Relaxed structures: InAl3As4

In InAl3As4, a fraction x of the As atoms was replaced by P. Every composition used one cell of 8 atoms with 4 of these sites, and the atoms and the lattice relaxed.

InAl3As4 (Pmm2), relaxed in r2SCAN (VASP):
{"group": "Pmm2", "cell": {"a": 4.085, "b": 8.18, "c": 5.775}, "sites": [["Al", "1c", 0.5, 0, 0.4992], ["Al", "2g", 0, 0.2425, 0.9998], ["As", "1a", 0, 0, 0.7423], ["As", "1b", 0, 0.5, 0.7806], ["As", "2h", 0.5, 0.2366, 0.2393], ["In", "1d", 0.5, 0.5, 0.4996]]}

InAl3As4 (Pmm2), relaxed in PBEsol (VASP):
{"group": "Pmm2", "cell": {"a": 4.087, "b": 8.179, "c": 5.768}, "sites": [["Al", "1c", 0.5, 0, 0.4995], ["Al", "2g", 0, 0.2427, 0.9999], ["As", "1a", 0, 0, 0.7425], ["As", "1b", 0, 0.5, 0.7793], ["As", "2h", 0.5, 0.2373, 0.2397], ["In", "1d", 0.5, 0.5, 0.4996]]}

InAl3As4 (Pmm2), relaxed in LDA (GPAW):
{"group": "Pmm2", "cell": {"a": 4.051, "b": 8.105, "c": 5.715}, "sites": [["Al", "1c", 0.5, 0, 0.4997], ["Al", "2g", 0, 0.243, 0.9999], ["As", "1a", 0, 0, 0.7429], ["As", "1b", 0, 0.5, 0.7779], ["As", "2h", 0.5, 0.2378, 0.2401], ["In", "1d", 0.5, 0.5, 0.4995]]}

InAl3As4 (Pmm2), relaxed in vdW-DF3-opt2 (Quantum ESPRESSO):
{"group": "Pmm2", "cell": {"a": 4.107, "b": 8.223, "c": 5.802}, "sites": [["Al", "1c", 0.5, 0, 0.4995], ["Al", "2g", 0, 0.2424, 0.9998], ["As", "1a", 0, 0, 0.7422], ["As", "1b", 0, 0.5, 0.7806], ["As", "2h", 0.5, 0.2365, 0.2393], ["In", "1d", 0.5, 0.5, 0.4994]]}

InAl3As3P (Pm), relaxed in r2SCAN (VASP):
{"group": "Pm", "cell": {"a": 5.723, "b": 4.044, "c": 8.113, "beta": 90.11}, "sites": [["Al", "1a", 0.0039, 0, 0.7576], ["Al", "1a", 0.9886, 0, 0.2416], ["Al", "1b", 0.5054, 0.5, 0.0063], ["As", "1a", 0.2185, 0, 0.4968], ["As", "1a", 0.258, 0, 0.0038], ["As", "1b", 0.7602, 0.5, 0.7635], ["In", "1b", 0.5044, 0.5, 0.4941], ["P", "1b", 0.761, 0.5, 0.2363]]}

InAl3As3P (Pm), relaxed in LDA (GPAW):
{"group": "Pm", "cell": {"a": 5.665, "b": 4.012, "c": 8.039, "beta": 90.11}, "sites": [["Al", "1a", 0.004, 0, 0.7571], ["Al", "1a", 0.9882, 0, 0.2422], ["Al", "1b", 0.5049, 0.5, 0.0064], ["As", "1a", 0.2211, 0, 0.4966], ["As", "1a", 0.2575, 0, 0.0039], ["As", "1b", 0.7594, 0.5, 0.7623], ["In", "1b", 0.5045, 0.5, 0.494], ["P", "1b", 0.7604, 0.5, 0.2375]]}

InAl3As2P2 (Pmm2), relaxed in r2SCAN (VASP):
{"group": "Pmm2", "cell": {"a": 4.017, "b": 8.019, "c": 5.674}, "sites": [["Al", "1c", 0.5, 0, 0.508], ["Al", "2g", 0, 0.2432, 0.9918], ["As", "2h", 0.5, 0.2364, 0.2389], ["In", "1d", 0.5, 0.5, 0.5075], ["P", "1a", 0, 0, 0.7427], ["P", "1b", 0, 0.5, 0.7804]]}

InAl3As2P2 (Pmm2), relaxed in PBEsol (VASP):
{"group": "Pmm2", "cell": {"a": 4.016, "b": 8.015, "c": 5.664}, "sites": [["Al", "1c", 0.5, 0, 0.509], ["Al", "2g", 0, 0.2434, 0.9914], ["As", "2h", 0.5, 0.2369, 0.2392], ["In", "1d", 0.5, 0.5, 0.5078], ["P", "1a", 0, 0, 0.743], ["P", "1b", 0, 0.5, 0.7791]]}

InAl3As2P2 (Pmm2), relaxed in LDA (GPAW):
{"group": "Pmm2", "cell": {"a": 3.985, "b": 7.95, "c": 5.617}, "sites": [["Al", "1c", 0.5, 0, 0.5088], ["Al", "2g", 0, 0.2437, 0.9917], ["As", "2h", 0.5, 0.2374, 0.2396], ["In", "1d", 0.5, 0.5, 0.5074], ["P", "1a", 0, 0, 0.7433], ["P", "1b", 0, 0.5, 0.7778]]}

InAl3As2P2 (Pmm2), relaxed in vdW-DF3-opt2 (Quantum ESPRESSO):
{"group": "Pmm2", "cell": {"a": 4.033, "b": 8.05, "c": 5.694}, "sites": [["Al", "1c", 0.5, 0, 0.509], ["Al", "2g", 0, 0.2432, 0.9913], ["As", "2h", 0.5, 0.2362, 0.2388], ["In", "1d", 0.5, 0.5, 0.5075], ["P", "1a", 0, 0, 0.7427], ["P", "1b", 0, 0.5, 0.7804]]}

InAl3AsP3 (Pmm2), relaxed in r2SCAN (VASP):
{"group": "Pmm2", "cell": {"a": 3.976, "b": 7.956, "c": 5.628}, "sites": [["Al", "1c", 0.5, 0, 0.4868], ["Al", "2g", 0, 0.2482, 0.0042], ["As", "1a", 0, 0, 0.7417], ["In", "1d", 0.5, 0.5, 0.5042], ["P", "1b", 0, 0.5, 0.7816], ["P", "2h", 0.5, 0.24, 0.2387]]}

InAl3AsP3 (Pmm2), relaxed in PBEsol (VASP):
{"group": "Pmm2", "cell": {"a": 3.975, "b": 7.95, "c": 5.618}, "sites": [["Al", "1c", 0.5, 0, 0.4864], ["Al", "2g", 0, 0.2486, 0.0044], ["As", "1a", 0, 0, 0.7421], ["In", "1d", 0.5, 0.5, 0.5044], ["P", "1b", 0, 0.5, 0.7802], ["P", "2h", 0.5, 0.2409, 0.239]]}

InAl3AsP3 (Pmm2), relaxed in LDA (GPAW):
{"group": "Pmm2", "cell": {"a": 3.945, "b": 7.888, "c": 5.572}, "sites": [["Al", "1c", 0.5, 0, 0.4871], ["Al", "2g", 0, 0.2488, 0.0043], ["As", "1a", 0, 0, 0.7425], ["In", "1d", 0.5, 0.5, 0.5041], ["P", "1b", 0, 0.5, 0.7789], ["P", "2h", 0.5, 0.2412, 0.2394]]}

InAl3P4 (Pmm2), relaxed in r2SCAN (VASP):
{"group": "Pmm2", "cell": {"a": 3.94, "b": 7.89, "c": 5.572}, "sites": [["Al", "1c", 0.5, 0, 0.4989], ["Al", "2g", 0, 0.2422, 0.9998], ["In", "1d", 0.5, 0.5, 0.4997], ["P", "1a", 0, 0, 0.742], ["P", "1b", 0, 0.5, 0.7821], ["P", "2h", 0.5, 0.2361, 0.2389]]}

InAl3P4 (Pmm2), relaxed in PBEsol (VASP):
{"group": "Pmm2", "cell": {"a": 3.937, "b": 7.88, "c": 5.561}, "sites": [["Al", "1c", 0.5, 0, 0.4992], ["Al", "2g", 0, 0.2423, 0.9999], ["In", "1d", 0.5, 0.5, 0.4997], ["P", "1a", 0, 0, 0.7421], ["P", "1b", 0, 0.5, 0.7809], ["P", "2h", 0.5, 0.2367, 0.2392]]}

InAl3P4 (Pmm2), relaxed in LDA (GPAW):
{"group": "Pmm2", "cell": {"a": 3.91, "b": 7.822, "c": 5.519}, "sites": [["Al", "1c", 0.5, 0, 0.4994], ["Al", "2g", 0, 0.2427, 0.9999], ["In", "1d", 0.5, 0.5, 0.4996], ["P", "1a", 0, 0, 0.7425], ["P", "1b", 0, 0.5, 0.7795], ["P", "2h", 0.5, 0.2372, 0.2396]]}

InAl3P4 (Pmm2), relaxed in vdW-DF3-opt2 (Quantum ESPRESSO):
{"group": "Pmm2", "cell": {"a": 3.95, "b": 7.911, "c": 5.585}, "sites": [["Al", "1c", 0.5, 0, 0.4993], ["Al", "2g", 0, 0.2421, 0.9998], ["In", "1d", 0.5, 0.5, 0.4993], ["P", "1a", 0, 0, 0.7419], ["P", "1b", 0, 0.5, 0.7823], ["P", "2h", 0.5, 0.2359, 0.2388]]}
